Relaxed structures: RbSc5Te4Se4

Biaxial strain was applied to RbSc5Te4Se4 in the (001) plane. Positive strain is tensile. Indices refer to the conventional cell of the ordered crystal (Cm). The atoms and the rest of the lattice relaxed, so that the only stress is the imposed one.

RbSc5Te4Se4 (Cm), +1.2% biaxial strain in the (001) plane, relaxed in r2SCAN (VASP):
{"group": "Cm", "cell": {"a": 21.04, "b": 4.085, "c": 10.012, "beta": 105.72}, "sites": [["Rb", "2a", 0.0017, 0, 0.9797], ["Sc", "2a", 0.1535, 0, 0.4769], ["Sc", "2a", 0.2136, 0, 0.8436], ["Sc", "2a", 0.3019, 0.5, 0.1594], ["Sc", "2a", 0.3407, 0.5, 0.5384], ["Sc", "2a", 0.4897, 0, 0.5029], ["Se", "2a", 0.1827, 0.5, 0.9847], ["Se", "2a", 0.2326, 0.5, 0.6488], ["Se", "2a", 0.4097, 0, 0.6757], ["Se", "2a", 0.4186, 0.5, 0.3625], ["Te", "2a", 0.0742, 0, 0.6738], ["Te", "2a", 0.0746, 0.5, 0.3093], ["Te", "2a", 0.2582, 0, 0.3367], ["Te", "2a", 0.3482, 0, 0.0076]]}

RbSc5Te4Se4 (Cm), +1.2% biaxial strain in the (001) plane, relaxed in PBEsol (VASP):
{"group": "Cm", "cell": {"a": 20.686, "b": 4.02, "c": 9.831, "beta": 105.32}, "sites": [["Rb", "2a", 0.4982, 0.5, 0.0172], ["Sc", "2a", 0.0099, 0.5, 0.4972], ["Sc", "2a", 0.1594, 0, 0.465], ["Sc", "2a", 0.1978, 0, 0.8422], ["Sc", "2a", 0.2866, 0.5, 0.155], ["Sc", "2a", 0.3462, 0.5, 0.5191], ["Se", "2a", 0.0801, 0, 0.6428], ["Se", "2a", 0.0909, 0.5, 0.3235], ["Se", "2a", 0.2674, 0, 0.3497], ["Se", "2a", 0.3192, 0, 0.0124], ["Te", "2a", 0.1506, 0.5, 0.9967], ["Te", "2a", 0.2427, 0.5, 0.666], ["Te", "2a", 0.4244, 0, 0.6921], ["Te", "2a", 0.4264, 0.5, 0.321]]}

RbSc5Te4Se4 (Cm), +2.4% biaxial strain in the (001) plane, relaxed in r2SCAN (VASP):
{"group": "Cm", "cell": {"a": 21.29, "b": 4.134, "c": 9.939, "beta": 105.97}, "sites": [["Rb", "2a", 0.4987, 0.5, 0.9794], ["Sc", "2a", 0.1535, 0, 0.4744], ["Sc", "2a", 0.2134, 0, 0.8436], ["Sc", "2a", 0.3023, 0.5, 0.1598], ["Sc", "2a", 0.3412, 0.5, 0.5405], ["Sc", "2a", 0.4898, 0, 0.5032], ["Se", "2a", 0.1843, 0.5, 0.9846], ["Se", "2a", 0.2323, 0.5, 0.647], ["Se", "2a", 0.4102, 0, 0.6763], ["Se", "2a", 0.4187, 0.5, 0.3641], ["Te", "2a", 0.0745, 0.5, 0.3085], ["Te", "2a", 0.0747, 0, 0.6728], ["Te", "2a", 0.2594, 0, 0.3382], ["Te", "2a", 0.3471, 0, 0.0075]]}

RbSc5Te4Se4 (Cm), +2.4% biaxial strain in the (001) plane, relaxed in PBEsol (VASP):
{"group": "Cm", "cell": {"a": 20.931, "b": 4.068, "c": 9.751, "beta": 105.55}, "sites": [["Rb", "2a", 0.0015, 0, 0.0178], ["Sc", "2a", 0.0098, 0.5, 0.4969], ["Sc", "2a", 0.1588, 0, 0.4624], ["Sc", "2a", 0.1975, 0, 0.8417], ["Sc", "2a", 0.2868, 0.5, 0.1552], ["Sc", "2a", 0.3463, 0.5, 0.522], ["Se", "2a", 0.08, 0, 0.6411], ["Se", "2a", 0.0902, 0.5, 0.3225], ["Se", "2a", 0.2679, 0, 0.3519], ["Se", "2a", 0.3176, 0, 0.0126], ["Te", "2a", 0.1518, 0.5, 0.9968], ["Te", "2a", 0.2413, 0.5, 0.664], ["Te", "2a", 0.4247, 0, 0.6932], ["Te", "2a", 0.4259, 0.5, 0.322]]}

RbSc5Te4Se4 (Cm), +3.6% biaxial strain in the (001) plane, relaxed in r2SCAN (VASP):
{"group": "Cm", "cell": {"a": 21.539, "b": 4.182, "c": 9.868, "beta": 106.23}, "sites": [["Rb", "2a", 0.0043, 0, 0.02], ["Sc", "2a", 0.0101, 0.5, 0.4964], ["Sc", "2a", 0.1583, 0, 0.4576], ["Sc", "2a", 0.1973, 0, 0.8399], ["Sc", "2a", 0.2868, 0.5, 0.1566], ["Sc", "2a", 0.3465, 0.5, 0.5282], ["Se", "2a", 0.0811, 0, 0.6343], ["Se", "2a", 0.0894, 0.5, 0.3231], ["Se", "2a", 0.268, 0, 0.355], ["Se", "2a", 0.3143, 0, 0.0158], ["Te", "2a", 0.154, 0.5, 0.9925], ["Te", "2a", 0.2394, 0.5, 0.6603], ["Te", "2a", 0.4248, 0.5, 0.3281], ["Te", "2a", 0.4257, 0, 0.6922]]}

RbSc5Te4Se4 (Cm), +3.6% biaxial strain in the (001) plane, relaxed in PBEsol (VASP):
{"group": "Cm", "cell": {"a": 21.176, "b": 4.115, "c": 9.67, "beta": 105.78}, "sites": [["Rb", "2a", 0.4956, 0.5, 0.9825], ["Sc", "2a", 0.1536, 0, 0.4751], ["Sc", "2a", 0.213, 0, 0.8446], ["Sc", "2a", 0.3029, 0.5, 0.1587], ["Sc", "2a", 0.3418, 0.5, 0.5401], ["Sc", "2a", 0.4903, 0, 0.5034], ["Se", "2a", 0.184, 0.5, 0.9872], ["Se", "2a", 0.2316, 0.5, 0.6458], ["Se", "2a", 0.4103, 0, 0.6783], ["Se", "2a", 0.4201, 0.5, 0.3606], ["Te", "2a", 0.0746, 0, 0.677], ["Te", "2a", 0.0751, 0.5, 0.3059], ["Te", "2a", 0.2601, 0, 0.3379], ["Te", "2a", 0.347, 0, 0.0031]]}

RbSc5Te4Se4 (Cm), +3.6% biaxial strain in the (001) plane, other dimensions held, relaxed in r2SCAN (VASP):
{"group": "Cm", "cell": {"a": 21.54, "b": 4.182, "c": 10.111, "beta": 106.0}, "sites": [["Rb", "2a", 0.0043, 0, 0.0209], ["Sc", "2a", 0.0104, 0.5, 0.496], ["Sc", "2a", 0.159, 0, 0.4611], ["Sc", "2a", 0.1978, 0, 0.8389], ["Sc", "2a", 0.2859, 0.5, 0.158], ["Sc", "2a", 0.346, 0.5, 0.5249], ["Se", "2a", 0.0816, 0, 0.6331], ["Se", "2a", 0.0908, 0.5, 0.3281], ["Se", "2a", 0.2673, 0, 0.3545], ["Se", "2a", 0.3131, 0, 0.0191], ["Te", "2a", 0.1539, 0.5, 0.9888], ["Te", "2a", 0.2403, 0.5, 0.6612], ["Te", "2a", 0.4247, 0.5, 0.3297], ["Te", "2a", 0.425, 0, 0.6858]]}

RbSc5Te4Se4 (Cm), +3.6% biaxial strain in the (001) plane, other dimensions held, relaxed in PBEsol (VASP):
{"group": "Cm", "cell": {"a": 21.176, "b": 4.115, "c": 9.937, "beta": 105.58}, "sites": [["Rb", "2a", 0.4961, 0.5, 0.9818], ["Sc", "2a", 0.1542, 0, 0.4785], ["Sc", "2a", 0.214, 0, 0.8427], ["Sc", "2a", 0.3024, 0.5, 0.16], ["Sc", "2a", 0.341, 0.5, 0.5362], ["Sc", "2a", 0.4899, 0, 0.504], ["Se", "2a", 0.1853, 0.5, 0.983], ["Se", "2a", 0.2324, 0.5, 0.6463], ["Se", "2a", 0.4087, 0, 0.6727], ["Se", "2a", 0.4195, 0.5, 0.3623], ["Te", "2a", 0.0747, 0, 0.675], ["Te", "2a", 0.0756, 0.5, 0.3131], ["Te", "2a", 0.2591, 0, 0.3368], ["Te", "2a", 0.3472, 0, 0.0076]]}
